Y2InGa (P4/mmm)

This crystal was derived from La2InGa (P4/mmm) by replacing La by Y.

Our DFT code relaxed the cell in PBEsol, with our DFT code's soft PAW datasets, plane waves to 420 eV, Gaussian smearing of 0.1 eV. A copy was also relaxed with the hybrid HSE06 (our DFT code) and r2SCAN (VASP).

Computing times, on virtual CPUs of a shared AMD EPYC server
Method | k-points | One run
PBEsol (our DFT code) | 9×9×5 | 12 s on 1 CPU
TM (VASP) | 9×9×5 | not given
r2SCAN (VASP) | 9×9×5 | not given
HSE06 (our DFT code) | 7×7×4 | 89 s on 2 CPUs
One run is the wall time to compute the 4-atom cell from scratch, at fixed geometry with those k-points, plus any analysis of its bands, orbitals and charges, which differs between methods.

In a related crystal, the density of states at E_F and mean Fermi velocity still moved on a denser k-mesh. The Fermi velocity is from interpolated bands, which at times puts it 10 to 20% too low. HSE06 tends to make a metal's bands too wide and its moments too large, so a GGA is often nearer to measurement. The density of states is a broadened average over interpolated bands, and can be 20% or more from the value at the Fermi level itself.

The crystal is tetragonal (P4/mmm). Its primitive cell in POSCAR format:
Y2InGa
1.0
3.4817 0 0
0 3.4817 0
0 0 7.8079
Ga In Y
1 1 2
Direct
0.5 0.5 0.5
0.5 0.5 0
0 0 0.2657
0 0 0.7343

Method | Formation energy (eV/atom) | Volume per atom (Å³) | Density of states at E_F (states/eV per atom) | Mean Fermi velocity (10⁵ m/s)
PBEsol | −0.588 | 23.66 | 0.55 | 3.8
HSE06 | −0.633 | 24.59 | 0.44 | 4.7
r2SCAN | −0.636 | 24.63 | 0.47 | 4.4

It has no band gap in PBEsol, and the states at the Fermi level are mainly Y d. It has none in HSE06 either. The machine-learned potential SevenNet-l3i5 has no result, as it relaxes the parent to another structure.